Relaxed structures: Hf2TiInN

One point defect at a time was put into Hf2TiInN: N vacancy; In-on-Ti antisite; O interstitial. The perfect cell has 30 atoms. Its lattice was held, and the atoms relaxed.

Hf2TiInN (P4/mmm), relaxed in PBEsol:
{"group": "P4/mmm", "cell": {"a": 4.475, "c": 4.058}, "sites": [["Hf", "2e", 0, 0.5, 0.5], ["In", "1c", 0.5, 0.5, 0], ["N", "1b", 0, 0, 0.5], ["Ti", "1a", 0, 0, 0]]}

A neutral N vacancy in Hf2TiInN (P4/mmm), 30-atom cell, spin-polarized, relaxed in PBEsol:
{"group": "I4/mmm", "cell": {"a": 6.329, "c": 24.351}, "sites": [["Hf", "8h", 0.2483, 0.2483, 0], ["Hf", "16m", 0.25, 0.25, 0.3332], ["In", "4d", 0, 0.5, 0.25], ["In", "8g", 0, 0.5, 0.0826], ["N", "2b", 0, 0, 0.5], ["N", "4e", 0, 0, 0.1651], ["N", "4e", 0, 0, 0.3328], ["Ti", "4e", 0, 0, 0.0793], ["Ti", "4e", 0, 0, 0.2491], ["Ti", "4e", 0, 0, 0.4161]]}

A neutral In-on-Ti antisite in Hf2TiInN (P4/mmm), 30-atom cell, spin-polarized, relaxed in PBEsol:
{"group": "I4/mmm", "cell": {"a": 6.329, "c": 24.351}, "sites": [["Hf", "8f", 0.25, 0.25, 0.25], ["Hf", "16m", 0.2498, 0.2498, 0.4157], ["In", "2a", 0, 0, 0], ["In", "4c", 0, 0.5, 0], ["In", "8g", 0, 0.5, 0.1672], ["N", "4e", 0, 0, 0.0925], ["N", "4e", 0, 0, 0.2533], ["N", "4e", 0, 0, 0.4175], ["Ti", "2b", 0, 0, 0.5], ["Ti", "4e", 0, 0, 0.1721], ["Ti", "4e", 0, 0, 0.3343]]}

A neutral O interstitial in Hf2TiInN (P4/mmm), 30-atom cell, relaxed in PBEsol:
{"group": "Fmmm", "cell": {"a": 8.95, "b": 8.95, "c": 24.351}, "sites": [["Hf", "8f", 0.25, 0.25, 0.25], ["Hf", "8i", 0, 0, 0.0852], ["Hf", "8i", 0, 0, 0.2512], ["Hf", "8i", 0, 0, 0.4113], ["Hf", "16j", 0.25, 0.25, 0.085], ["In", "8h", 0, 0.2205, 0.5], ["In", "16m", 0, 0.2478, 0.1676], ["N", "8d", 0.25, 0, 0.25], ["N", "16n", 0.2484, 0, 0.0833], ["O", "4a", 0, 0, 0], ["Ti", "8g", 0.2312, 0, 0], ["Ti", "16n", 0.2482, 0, 0.1674]]}
